Relaxed structures: BaCd2CSe

In strained BaCd2CSe, one Se atom in 6 was replaced by As or I. All runs used one cell of 30 atoms, in which the atoms and the lattice normal to the strained plane relaxed.

BaCd2CSe (P3m1), under -1% of biaxial strain in the (0001) plane (on the ordered crystal's own axes), relaxed in PBE (VASP):
{"group": "P3m1", "cell": {"a": 4.233, "c": 7.792}, "sites": [["Ba", "1b", "1/3", "2/3", 0.0503], ["C", "1c", "2/3", "1/3", 0.2772], ["Cd", "1a", 0, 0, 0.3403], ["Cd", "1c", "2/3", "1/3", 0.5757], ["Se", "1a", 0, 0, 0.7565]]}

As substituting for Se in BaCd2CSe (P3m1), under -1% of biaxial strain in the (0001) plane (on the ordered crystal's own axes), 1 in 6, relaxed in PBE (VASP):
{"group": "P31m", "cell": {"a": 7.332, "c": 15.538}, "sites": [["As", "1a", 0, 0, 0.3781], ["Ba", "3c", 0, 0.3325, 0.0261], ["Ba", "3c", 0, 0.3329, 0.5178], ["C", "3c", 0, 0.6634, 0.1398], ["C", "3c", 0, 0.6666, 0.6391], ["Cd", "1a", 0, 0, 0.1731], ["Cd", "1a", 0, 0, 0.6673], ["Cd", "2b", "1/3", "2/3", 0.1742], ["Cd", "2b", "1/3", "2/3", 0.6673], ["Cd", "3c", 0, 0.6664, 0.7884], ["Cd", "3c", 0, 0.6819, 0.2919], ["Se", "1a", 0, 0, 0.8782], ["Se", "2b", "1/3", "2/3", 0.3769], ["Se", "2b", "1/3", "2/3", 0.8787]]}

I substituting for Se in BaCd2CSe (P3m1), under -1% of biaxial strain in the (0001) plane (on the ordered crystal's own axes), 1 in 6, spin-polarized, relaxed in PBE (VASP):
{"group": "P31m", "cell": {"a": 7.332, "c": 15.972}, "sites": [["Ba", "3c", 0, 0.329, 0.0204], ["Ba", "3c", 0, 0.3434, 0.5352], ["C", "3c", 0, 0.6671, 0.1367], ["C", "3c", 0, 0.6677, 0.643], ["Cd", "1a", 0, 0, 0.1687], ["Cd", "1a", 0, 0, 0.6713], ["Cd", "2b", "1/3", "2/3", 0.1579], ["Cd", "2b", "1/3", "2/3", 0.6769], ["Cd", "3c", 0, 0.6185, 0.2787], ["Cd", "3c", 0, 0.669, 0.7892], ["I", "1a", 0, 0, 0.3822], ["Se", "1a", 0, 0, 0.8784], ["Se", "2b", "1/3", "2/3", 0.3815], ["Se", "2b", "1/3", "2/3", 0.8787]]}
